Relaxed structures: KTaO3

One point defect at a time was put into KTaO3: K vacancy; Li interstitial. The perfect cell has 40 atoms. Its lattice was held, and the atoms relaxed.

KTaO3 (R-3), relaxed in N12 (VASP):
{"group": "R-3", "cell": {"a": 5.42, "c": 17.765}, "sites": [["K", "6c", 0, 0, 0.1386], ["O", "18f", 0.0061, 0.4229, 0.9358], ["Ta", "6c", 0, 0, 0.3429]]}

A neutral K vacancy in KTaO3 (R-3), 40-atom cell, spin-polarized, relaxed in PBEsol (our DFT code):
{"group": "R3", "cell": {"a": 10.861, "c": 17.705}, "sites": [["K", "3a", 0, 0, 0.1398], ["K", "9b", 0.1694, 0.8282, 0.193], ["K", "9b", 0.1856, 0.3776, 0.475], ["O", "9b", 0.0004, 0.2137, 0.9351], ["O", "9b", 0.0095, 0.2929, 0.0659], ["O", "9b", 0.0434, 0.6723, 0.6027], ["O", "9b", 0.047, 0.1703, 0.5993], ["O", "9b", 0.0581, 0.8933, 0.7304], ["O", "9b", 0.1246, 0.6674, 0.7313], ["O", "9b", 0.162, 0.04, 0.2698], ["O", "9b", 0.1694, 0.1352, 0.3978], ["Ta", "3a", 0, 0, 0.344], ["Ta", "3a", 0, 0, 0.6572], ["Ta", "9b", 0.1637, 0.3365, 0.673], ["Ta", "9b", 0.1645, 0.8291, 0.9924]]}

A neutral K vacancy in KTaO3 (R-3), 40-atom cell, spin-polarized, relaxed in N12 (VASP):
{"group": "R3", "cell": {"a": 10.84, "c": 17.765}, "sites": [["K", "3a", 0, 0, 0.1408], ["K", "9b", 0.1692, 0.827, 0.192], ["K", "9b", 0.1855, 0.3789, 0.476], ["O", "9b", 0.0089, 0.293, 0.0649], ["O", "9b", 0.0427, 0.6712, 0.6035], ["O", "9b", 0.046, 0.1699, 0.6008], ["O", "9b", 0.056, 0.8906, 0.729], ["O", "9b", 0.1206, 0.454, 0.6028], ["O", "9b", 0.1254, 0.6672, 0.7304], ["O", "9b", 0.1625, 0.039, 0.2706], ["O", "9b", 0.169, 0.1346, 0.3967], ["Ta", "3a", 0, 0, 0.345], ["Ta", "3a", 0, 0, 0.6568], ["Ta", "9b", 0.1648, 0.338, 0.6741], ["Ta", "9b", 0.1655, 0.8295, 0.991]]}

A neutral K vacancy in KTaO3 (R-3), 40-atom cell, spin-polarized, relaxed in r2SCAN (our DFT code):
{"group": "R3", "cell": {"a": 10.88, "c": 17.806}, "sites": [["K", "3a", 0, 0, 0.1418], ["K", "9b", 0.1685, 0.8289, 0.1923], ["K", "9b", 0.1831, 0.3712, 0.4751], ["O", "9b", 0, 0.2116, 0.9348], ["O", "9b", 0.0091, 0.2933, 0.065], ["O", "9b", 0.0433, 0.6714, 0.6027], ["O", "9b", 0.0448, 0.1699, 0.6018], ["O", "9b", 0.0536, 0.8875, 0.7287], ["O", "9b", 0.126, 0.6671, 0.7312], ["O", "9b", 0.1622, 0.0384, 0.2705], ["O", "9b", 0.1694, 0.1359, 0.3973], ["Ta", "3a", 0, 0, 0.3449], ["Ta", "3a", 0, 0, 0.6599], ["Ta", "9b", 0.1653, 0.8292, 0.9913], ["Ta", "9b", 0.1662, 0.3414, 0.6731]]}

A neutral Li interstitial in KTaO3 (R-3), 40-atom cell, relaxed in PBEsol (our DFT code):
41
Lattice="0 -6.2709 -5.9015 -5.4307 3.1354 -5.9015 5.4307 3.1354 -5.9015" pbc="T T T"
K 0.114 0.083 -15.294
Li -2.69 -1.536 -14.717
O -1.457 -0.522 -13.059
O 1.214 -1.046 -12.94
O 0.373 1.586 -12.932
Ta -2.687 -1.539 -11.863
Ta 2.755 -1.546 -11.8
Ta 0.018 3.158 -11.801
Ta 0.029 0.016 -11.717
O -2.976 -3.081 -10.612
O -1.204 -1.024 -10.613
O 4.266 -1.044 -10.576
O -3.876 -0.518 -10.612
O 1.567 -0.463 -10.584
O -0.31 1.599 -10.578
O 1.546 3.648 -10.584
O 2.489 -3.101 -10.456
O -1.197 4.167 -10.457
K -0.062 -3.065 -9.395
K -2.686 1.498 -9.395
K 2.749 1.599 -9.397
K -2.682 -1.537 -8.222
K 2.735 -1.434 -8.222
K 0.119 3.112 -8.222
O 1.252 -4.113 -7.16
O -2.426 3.16 -7.159
O -1.491 -3.594 -7.033
O 0.354 -1.544 -7.042
O -1.504 0.528 -7.033
O 3.939 0.578 -7.008
O -4.206 1.102 -7.04
O 1.269 1.067 -7.009
O 3.029 3.138 -7.007
Ta 0.03 0.041 -5.898
Ta 0.04 -3.101 -5.816
Ta -2.698 1.602 -5.815
Ta 2.744 1.596 -5.757
O -0.304 -1.53 -4.68
O -1.163 1.094 -4.672
O 1.508 0.594 -4.553
K -0.058 -0.027 -2.318
